Relaxed structures: Ru2Al3

The outermost plane of Al on both faces of a (001) film of Ru2Al3 was replaced by Co, Cu or Ge. The film has 5 atoms in its cell. They relaxed, at the in-plane lattice that an earlier step gave it.

A (001) film of Ru2Al3, about 7 Å thick, relaxed in PBEsol (VASP):
5
Lattice="3.0732 0 0 0 3.0732 0 0 0 18.5243" pbc="T T F"
Al 1.537 1.537 6.541
Ru 0 0 7.736
Al 1.537 1.537 9.262
Ru 0 0 10.788
Al 1.537 1.537 11.983

A (001) film of Ru2Al3, about 7 Å thick, with Co for the outermost Al, spin-polarized, relaxed in PBEsol (VASP):
5
Lattice="3.0732 0 0 0 3.0732 0 0 0 18.4237" pbc="T T F"
Co 1.537 1.537 6.573
Ru 0 0 7.77
Al 1.537 1.537 9.212
Ru 0 0 10.654
Co 1.537 1.537 11.851

A (001) film of Ru2Al3, about 7 Å thick, with Cu for the outermost Al, relaxed in PBEsol (VASP):
5
Lattice="3.0732 0 0 0 3.0732 0 0 0 18.4237" pbc="T T F"
Cu 1.537 1.537 6.495
Ru 0 0 7.84
Al 1.537 1.537 9.212
Ru 0 0 10.584
Cu 1.537 1.537 11.929

A (001) film of Ru2Al3, about 7 Å thick, with Ge for the outermost Al, relaxed in PBEsol (VASP):
5
Lattice="3.0732 0 0 0 3.0732 0 0 0 18.4237" pbc="T T F"
Ge 1.537 1.537 6.374
Ru 0 0 7.713
Al 1.537 1.537 9.212
Ru 0 0 10.711
Ge 1.537 1.537 12.05
